Relaxed structures: SiC

In SiC, one Si atom in 24 (site 1 of 3) was replaced by Li, Cu or Te. All runs used one cell of 48 atoms, in which the atoms and the lattice relaxed.

Li substituting for Si (site 1 of 3) in SiC (P63mc), 1 in 24, spin-polarized, relaxed in r2SCAN (our DFT code):
{"group": "P3m1", "cell": {"a": 6.17, "c": 15.183}, "sites": [["C", "1a", 0, 0, 0.1408], ["C", "1a", 0, 0, 0.6253], ["C", "1b", "1/3", "2/3", 0.4592], ["C", "1b", "1/3", "2/3", 0.7869], ["C", "1c", "2/3", "1/3", 0.2924], ["C", "1c", "2/3", "1/3", 0.9586], ["C", "3d", 0.1675, 0.335, 0.2934], ["C", "3d", 0.1828, 0.3655, 0.9538], ["C", "3d", 0.3332, 0.1666, 0.4583], ["C", "3d", 0.3339, 0.167, 0.7914], ["C", "3d", 0.5002, 0.0004, 0.1262], ["C", "3d", 0.5005, 0.001, 0.6245], ["Li", "1a", 0, 0, 0.0033], ["Si", "1a", 0, 0, 0.5002], ["Si", "1b", "1/3", "2/3", 0.335], ["Si", "1b", "1/3", "2/3", 0.6643], ["Si", "1c", "2/3", "1/3", 0.1679], ["Si", "1c", "2/3", "1/3", 0.8335], ["Si", "3d", 0.1677, 0.3355, 0.8319], ["Si", "3d", 0.1682, 0.3364, 0.168], ["Si", "3d", 0.3333, 0.1667, 0.3338], ["Si", "3d", 0.3338, 0.1669, 0.6665], ["Si", "3d", 0.5004, 0.0008, 0.5], ["Si", "3d", 0.5014, 0.0028, 0.0015]]}

Li substituting for Si (site 1 of 3) in SiC (P63mc), 1 in 24, spin-polarized, relaxed in PBEsol (our DFT code) (doubtful):
{"group": "P3m1", "cell": {"a": 6.164, "c": 15.21}, "sites": [["C", "1a", 0, 0, 0.1378], ["C", "1a", 0, 0, 0.6254], ["C", "1b", "1/3", "2/3", 0.4596], ["C", "1b", "1/3", "2/3", 0.7855], ["C", "1c", "2/3", "1/3", 0.2927], ["C", "1c", "2/3", "1/3", 0.9586], ["C", "3d", 0.1679, 0.3357, 0.2937], ["C", "3d", 0.1864, 0.3728, 0.9528], ["C", "3d", 0.3331, 0.1666, 0.4583], ["C", "3d", 0.3341, 0.167, 0.7913], ["C", "3d", 0.5001, 0.0002, 0.1269], ["C", "3d", 0.5007, 0.0015, 0.6243], ["Li", "1a", 0, 0, 0.0053], ["Si", "1a", 0, 0, 0.5], ["Si", "1b", "1/3", "2/3", 0.3353], ["Si", "1b", "1/3", "2/3", 0.6631], ["Si", "1c", "2/3", "1/3", 0.1686], ["Si", "1c", "2/3", "1/3", 0.8336], ["Si", "3d", 0.166, 0.3321, 0.1684], ["Si", "3d", 0.1683, 0.3366, 0.8309], ["Si", "3d", 0.3328, 0.1664, 0.3338], ["Si", "3d", 0.334, 0.167, 0.6662], ["Si", "3d", 0.5005, 0.0009, 0.4998], ["Si", "3d", 0.5022, 0.0044, 0.0033]]}

Li substituting for Si (site 1 of 3) in SiC (P63mc), 1 in 24, spin-polarized, relaxed in GAM (VASP) (doubtful):
{"group": "P3m1", "cell": {"a": 6.151, "c": 15.171}, "sites": [["C", "1a", 0, 0, 0.139], ["C", "1a", 0, 0, 0.6253], ["C", "1b", "1/3", "2/3", 0.4597], ["C", "1b", "1/3", "2/3", 0.7855], ["C", "1c", "2/3", "1/3", 0.2927], ["C", "1c", "2/3", "1/3", 0.9587], ["C", "3d", 0.1679, 0.3357, 0.294], ["C", "3d", 0.1873, 0.3746, 0.9525], ["C", "3d", 0.3333, 0.1666, 0.4585], ["C", "3d", 0.334, 0.167, 0.7912], ["C", "3d", 0.5, 0.0001, 0.1268], ["C", "3d", 0.5006, 0.0013, 0.6244], ["Li", "1a", 0, 0, 0.005], ["Si", "1a", 0, 0, 0.5], ["Si", "1b", "1/3", "2/3", 0.3354], ["Si", "1b", "1/3", "2/3", 0.6632], ["Si", "1c", "2/3", "1/3", 0.1683], ["Si", "1c", "2/3", "1/3", 0.8334], ["Si", "3d", 0.1659, 0.3319, 0.1687], ["Si", "3d", 0.1684, 0.3368, 0.8308], ["Si", "3d", 0.333, 0.1665, 0.3339], ["Si", "3d", 0.3339, 0.167, 0.666], ["Si", "3d", 0.5004, 0.0008, 0.4999], ["Si", "3d", 0.5019, 0.0037, 0.003]]}

Li substituting for Si (site 1 of 3) in SiC (P63mc), 1 in 24, spin-polarized, relaxed in r2SCAN+rVV10 (our DFT code):
{"group": "P3m1", "cell": {"a": 6.163, "c": 15.167}, "sites": [["C", "1a", 0, 0, 0.1405], ["C", "1a", 0, 0, 0.6253], ["C", "1b", "1/3", "2/3", 0.4592], ["C", "1b", "1/3", "2/3", 0.787], ["C", "1c", "2/3", "1/3", 0.2924], ["C", "1c", "2/3", "1/3", 0.9586], ["C", "3d", 0.1675, 0.3349, 0.2933], ["C", "3d", 0.1825, 0.365, 0.9539], ["C", "3d", 0.3332, 0.1666, 0.4583], ["C", "3d", 0.3339, 0.167, 0.7914], ["C", "3d", 0.5002, 0.0004, 0.1263], ["C", "3d", 0.5005, 0.001, 0.6245], ["Li", "1a", 0, 0, 0.0033], ["Si", "1a", 0, 0, 0.5002], ["Si", "1b", "1/3", "2/3", 0.3349], ["Si", "1b", "1/3", "2/3", 0.6644], ["Si", "1c", "2/3", "1/3", 0.168], ["Si", "1c", "2/3", "1/3", 0.8335], ["Si", "3d", 0.1677, 0.3354, 0.8319], ["Si", "3d", 0.1682, 0.3364, 0.1679], ["Si", "3d", 0.3333, 0.1666, 0.3338], ["Si", "3d", 0.3338, 0.1669, 0.6665], ["Si", "3d", 0.5004, 0.0008, 0.5], ["Si", "3d", 0.5014, 0.0029, 0.0015]]}

Cu substituting for Si (site 1 of 3) in SiC (P63mc), 1 in 24, spin-polarized, relaxed in r2SCAN (our DFT code):
{"group": "P3m1", "cell": {"a": 6.165, "c": 15.153}, "sites": [["C", "1a", 0, 0, 0.1335], ["C", "1a", 0, 0, 0.6256], ["C", "1b", "1/3", "2/3", 0.4589], ["C", "1b", "1/3", "2/3", 0.7889], ["C", "1c", "2/3", "1/3", 0.2924], ["C", "1c", "2/3", "1/3", 0.9587], ["C", "3d", 0.1671, 0.3342, 0.2929], ["C", "3d", 0.1763, 0.3526, 0.9558], ["C", "3d", 0.3333, 0.1666, 0.4584], ["C", "3d", 0.3338, 0.1669, 0.7917], ["C", "3d", 0.5001, 0.0001, 0.1263], ["C", "3d", 0.5003, 0.0006, 0.625], ["Cu", "1a", 0, 0, 0.9999], ["Si", "1a", 0, 0, 0.5002], ["Si", "1b", "1/3", "2/3", 0.3343], ["Si", "1b", "1/3", "2/3", 0.6652], ["Si", "1c", "2/3", "1/3", 0.1678], ["Si", "1c", "2/3", "1/3", 0.8337], ["Si", "3d", 0.1671, 0.3343, 0.8324], ["Si", "3d", 0.1672, 0.3345, 0.1675], ["Si", "3d", 0.3332, 0.1666, 0.3337], ["Si", "3d", 0.3337, 0.1668, 0.6667], ["Si", "3d", 0.5002, 0.0005, 0.5001], ["Si", "3d", 0.5012, 0.0025, 0.0017]]}

Cu substituting for Si (site 1 of 3) in SiC (P63mc), 1 in 24, spin-polarized, relaxed in PBEsol (our DFT code):
{"group": "P3m1", "cell": {"a": 6.161, "c": 15.16}, "sites": [["C", "1a", 0, 0, 0.1325], ["C", "1a", 0, 0, 0.6256], ["C", "1b", "1/3", "2/3", 0.459], ["C", "1b", "1/3", "2/3", 0.7885], ["C", "1c", "2/3", "1/3", 0.2925], ["C", "1c", "2/3", "1/3", 0.9587], ["C", "3d", 0.1671, 0.3343, 0.2929], ["C", "3d", 0.176, 0.3519, 0.9558], ["C", "3d", 0.3332, 0.1666, 0.4584], ["C", "3d", 0.3339, 0.167, 0.7916], ["C", "3d", 0.5001, 0.0002, 0.1264], ["C", "3d", 0.5004, 0.0008, 0.6249], ["Cu", "1a", 0, 0, 0.0007], ["Si", "1a", 0, 0, 0.5002], ["Si", "1b", "1/3", "2/3", 0.3343], ["Si", "1b", "1/3", "2/3", 0.6649], ["Si", "1c", "2/3", "1/3", 0.1679], ["Si", "1c", "2/3", "1/3", 0.8337], ["Si", "3d", 0.1669, 0.3338, 0.1676], ["Si", "3d", 0.1672, 0.3345, 0.8323], ["Si", "3d", 0.3331, 0.1666, 0.3337], ["Si", "3d", 0.3338, 0.1669, 0.6666], ["Si", "3d", 0.5003, 0.0005, 0.5], ["Si", "3d", 0.5014, 0.0028, 0.002]]}

Cu substituting for Si (site 1 of 3) in SiC (P63mc), 1 in 24, spin-polarized, relaxed in GAM (VASP):
{"group": "P3m1", "cell": {"a": 6.152, "c": 15.135}, "sites": [["C", "1a", 0, 0, 0.1357], ["C", "1a", 0, 0, 0.6255], ["C", "1b", "1/3", "2/3", 0.4593], ["C", "1b", "1/3", "2/3", 0.7876], ["C", "1c", "2/3", "1/3", 0.2925], ["C", "1c", "2/3", "1/3", 0.9588], ["C", "3d", 0, 0.5, 0.1264], ["C", "3d", 0.1674, 0.3347, 0.2935], ["C", "3d", 0.1792, 0.3584, 0.9546], ["C", "3d", 0.3333, 0.1666, 0.4586], ["C", "3d", 0.334, 0.167, 0.7914], ["C", "3d", 0.5004, 0.0008, 0.6248], ["Cu", "1a", 0, 0, 0.0005], ["Si", "1a", 0, 0, 0.5003], ["Si", "1b", "1/3", "2/3", 0.3349], ["Si", "1b", "1/3", "2/3", 0.6645], ["Si", "1c", "2/3", "1/3", 0.1678], ["Si", "1c", "2/3", "1/3", 0.8336], ["Si", "3d", 0.167, 0.3341, 0.1682], ["Si", "3d", 0.1677, 0.3353, 0.8316], ["Si", "3d", 0.3333, 0.1666, 0.334], ["Si", "3d", 0.3338, 0.1669, 0.6664], ["Si", "3d", 0.5003, 0.0006, 0.5001], ["Si", "3d", 0.5011, 0.0022, 0.0018]]}

Cu substituting for Si (site 1 of 3) in SiC (P63mc), 1 in 24, spin-polarized, relaxed in r2SCAN+rVV10 (our DFT code):
{"group": "P3m1", "cell": {"a": 6.159, "c": 15.139}, "sites": [["C", "1a", 0, 0, 0.1333], ["C", "1a", 0, 0, 0.6256], ["C", "1b", "1/3", "2/3", 0.4589], ["C", "1b", "1/3", "2/3", 0.789], ["C", "1c", "2/3", "1/3", 0.2924], ["C", "1c", "2/3", "1/3", 0.9587], ["C", "3d", 0.1671, 0.3342, 0.2928], ["C", "3d", 0.1761, 0.3523, 0.9559], ["C", "3d", 0.3332, 0.1666, 0.4584], ["C", "3d", 0.3338, 0.1669, 0.7917], ["C", "3d", 0.5001, 0.0002, 0.1263], ["C", "3d", 0.5003, 0.0006, 0.625], ["Cu", "1a", 0, 0, 0.9999], ["Si", "1a", 0, 0, 0.5002], ["Si", "1b", "1/3", "2/3", 0.3343], ["Si", "1b", "1/3", "2/3", 0.6652], ["Si", "1c", "2/3", "1/3", 0.1678], ["Si", "1c", "2/3", "1/3", 0.8337], ["Si", "3d", 0.1671, 0.3342, 0.8324], ["Si", "3d", 0.1672, 0.3345, 0.1675], ["Si", "3d", 0.3332, 0.1666, 0.3337], ["Si", "3d", 0.3337, 0.1668, 0.6667], ["Si", "3d", 0.5002, 0.0005, 0.5001], ["Si", "3d", 0.5013, 0.0026, 0.0017]]}

Te substituting for Si (site 1 of 3) in SiC (P63mc), 1 in 24, spin-polarized, relaxed in PBEsol (our DFT code):
{"group": "P3m1", "cell": {"a": 6.203, "c": 15.197}, "sites": [["C", "1a", 0, 0, 0.1385], ["C", "1a", 0, 0, 0.6254], ["C", "1b", "1/3", "2/3", 0.4603], ["C", "1b", "1/3", "2/3", 0.7868], ["C", "1c", "2/3", "1/3", 0.2926], ["C", "1c", "2/3", "1/3", 0.9581], ["C", "3d", 0.0003, 0.5001, 0.126], ["C", "3d", 0.1676, 0.3352, 0.2947], ["C", "3d", 0.1833, 0.3665, 0.953], ["C", "3d", 0.3334, 0.1667, 0.4588], ["C", "3d", 0.3338, 0.1669, 0.7915], ["C", "3d", 0.5006, 0.0012, 0.6249], ["Si", "1a", 0, 0, 0.5001], ["Si", "1b", "1/3", "2/3", 0.3368], ["Si", "1b", "1/3", "2/3", 0.6633], ["Si", "1c", "2/3", "1/3", 0.1687], ["Si", "1c", "2/3", "1/3", 0.8326], ["Si", "3d", 0.1688, 0.3376, 0.828], ["Si", "3d", 0.1706, 0.3413, 0.1718], ["Si", "3d", 0.3338, 0.1669, 0.6659], ["Si", "3d", 0.3341, 0.1671, 0.3348], ["Si", "3d", 0.5004, 0.0009, 0.5001], ["Si", "3d", 0.5019, 0.0037, 0.0012], ["Te", "1a", 0, 0, 0.9999]]}

Te substituting for Si (site 1 of 3) in SiC (P63mc), 1 in 24, spin-polarized, relaxed in GAM (VASP):
{"group": "P3m1", "cell": {"a": 6.188, "c": 15.152}, "sites": [["C", "1a", 0, 0, 0.1381], ["C", "1a", 0, 0, 0.6254], ["C", "1b", "1/3", "2/3", 0.46], ["C", "1b", "1/3", "2/3", 0.7869], ["C", "1c", "2/3", "1/3", 0.2927], ["C", "1c", "2/3", "1/3", 0.9582], ["C", "3d", 0.0003, 0.5001, 0.1262], ["C", "3d", 0.1676, 0.3352, 0.2946], ["C", "3d", 0.1833, 0.3667, 0.9535], ["C", "3d", 0.3334, 0.1667, 0.4589], ["C", "3d", 0.3338, 0.1669, 0.7915], ["C", "3d", 0.5005, 0.0009, 0.6248], ["Si", "1a", 0, 0, 0.5], ["Si", "1b", "1/3", "2/3", 0.3365], ["Si", "1b", "1/3", "2/3", 0.6635], ["Si", "1c", "2/3", "1/3", 0.1686], ["Si", "1c", "2/3", "1/3", 0.8325], ["Si", "3d", 0.1687, 0.3375, 0.8286], ["Si", "3d", 0.1701, 0.3402, 0.1716], ["Si", "3d", 0.334, 0.167, 0.6659], ["Si", "3d", 0.334, 0.167, 0.3348], ["Si", "3d", 0.5003, 0.0006, 0.5], ["Si", "3d", 0.5012, 0.0023, 0.0011], ["Te", "1a", 0, 0, 0.9988]]}

Te substituting for Si (site 1 of 3) in SiC (P63mc), 1 in 24, spin-polarized, relaxed in r2SCAN+rVV10 (our DFT code):
{"group": "P3m1", "cell": {"a": 6.199, "c": 15.191}, "sites": [["C", "1a", 0, 0, 0.1391], ["C", "1a", 0, 0, 0.6254], ["C", "1b", "1/3", "2/3", 0.4602], ["C", "1b", "1/3", "2/3", 0.7866], ["C", "1c", "2/3", "1/3", 0.2926], ["C", "1c", "2/3", "1/3", 0.958], ["C", "3d", 0.0005, 0.5002, 0.126], ["C", "3d", 0.1677, 0.3354, 0.2947], ["C", "3d", 0.1836, 0.3673, 0.9529], ["C", "3d", 0.3334, 0.1667, 0.4588], ["C", "3d", 0.3337, 0.1669, 0.7915], ["C", "3d", 0.5005, 0.0011, 0.6248], ["Si", "1a", 0, 0, 0.5001], ["Si", "1b", "1/3", "2/3", 0.3368], ["Si", "1b", "1/3", "2/3", 0.6633], ["Si", "1c", "2/3", "1/3", 0.1686], ["Si", "1c", "2/3", "1/3", 0.8326], ["Si", "3d", 0.169, 0.3379, 0.8282], ["Si", "3d", 0.1706, 0.3411, 0.1719], ["Si", "3d", 0.3338, 0.1669, 0.666], ["Si", "3d", 0.3341, 0.1671, 0.3348], ["Si", "3d", 0.5004, 0.0008, 0.5001], ["Si", "3d", 0.5015, 0.0031, 0.0009], ["Te", "1a", 0, 0, 0.0001]]}

Te substituting for Si (site 1 of 3) in SiC (P63mc), 1 in 24, spin-polarized, relaxed in HSE06 (VASP):
{"group": "P3m1", "cell": {"a": 6.186, "c": 15.155}, "sites": [["C", "1a", 0, 0, 0.1367], ["C", "1a", 0, 0, 0.6254], ["C", "1b", "1/3", "2/3", 0.46], ["C", "1b", "1/3", "2/3", 0.7875], ["C", "1c", "2/3", "1/3", 0.2925], ["C", "1c", "2/3", "1/3", 0.958], ["C", "3d", 0.0004, 0.5002, 0.1259], ["C", "3d", 0.1674, 0.3348, 0.2944], ["C", "3d", 0.1815, 0.363, 0.9535], ["C", "3d", 0.3335, 0.1667, 0.4588], ["C", "3d", 0.3337, 0.1668, 0.7916], ["C", "3d", 0.5005, 0.001, 0.625], ["Si", "1a", 0, 0, 0.5001], ["Si", "1b", "1/3", "2/3", 0.3366], ["Si", "1b", "1/3", "2/3", 0.6638], ["Si", "1c", "2/3", "1/3", 0.1685], ["Si", "1c", "2/3", "1/3", 0.8329], ["Si", "3d", 0.1688, 0.3376, 0.8282], ["Si", "3d", 0.1708, 0.3416, 0.1715], ["Si", "3d", 0.3335, 0.1667, 0.666], ["Si", "3d", 0.3342, 0.1671, 0.3348], ["Si", "3d", 0.5004, 0.0008, 0.5002], ["Si", "3d", 0.5021, 0.0043, 0.0009], ["Te", "1a", 0, 0, 0.0003]]}
